Relaxed structures: CsBaP

In CsBaP, every P atom was replaced by As or Sb. Each began in the structure of CsBaP, and the atoms and the lattice relaxed within its symmetry.

CsBaP (P4/nmm), relaxed in PBEsol (Quantum ESPRESSO):
{"group": "P4/nmm", "origin": 2, "cell": {"a": 5.581, "c": 7.962}, "sites": [["Ba", "2b", 0.25, 0.75, 0.5], ["Cs", "2a", 0.25, 0.75, 0], ["P", "2c", 0.25, 0.25, 0.7013]]}

CsBaAs (P4/nmm), relaxed in PBEsol (Quantum ESPRESSO):
{"group": "P4/nmm", "origin": 2, "cell": {"a": 5.708, "c": 8.148}, "sites": [["As", "2c", 0.25, 0.25, 0.7026], ["Ba", "2b", 0.25, 0.75, 0.5], ["Cs", "2a", 0.25, 0.75, 0]]}

CsBaSb (P4/nmm), relaxed in r2SCAN (VASP):
{"group": "P4/nmm", "origin": 2, "cell": {"a": 6.104, "c": 8.789}, "sites": [["Ba", "2b", 0.25, 0.75, 0.5], ["Cs", "2a", 0.25, 0.75, 0], ["Sb", "2c", 0.25, 0.25, 0.7034]]}

CsBaSb (P4/nmm), relaxed in PBEsol (Quantum ESPRESSO):
{"group": "P4/nmm", "origin": 2, "cell": {"a": 6.005, "c": 8.6}, "sites": [["Ba", "2b", 0.25, 0.75, 0.5], ["Cs", "2a", 0.25, 0.75, 0], ["Sb", "2c", 0.25, 0.25, 0.7065]]}

CsBaAs (P4/nmm), held on the lattice of CsBaP, relaxed in r2SCAN (VASP):
{"group": "P4/nmm", "origin": 2, "cell": {"a": 5.678, "c": 8.13}, "sites": [["As", "2c", 0.25, 0.25, 0.7035], ["Ba", "2b", 0.25, 0.75, 0.5], ["Cs", "2a", 0.25, 0.75, 0]]}

CsBaAs (P4/nmm), held on the lattice of CsBaP, relaxed in PBEsol (Quantum ESPRESSO):
{"group": "P4/nmm", "origin": 2, "cell": {"a": 5.581, "c": 7.962}, "sites": [["As", "2c", 0.25, 0.25, 0.7082], ["Ba", "2b", 0.25, 0.75, 0.5], ["Cs", "2a", 0.25, 0.75, 0]]}
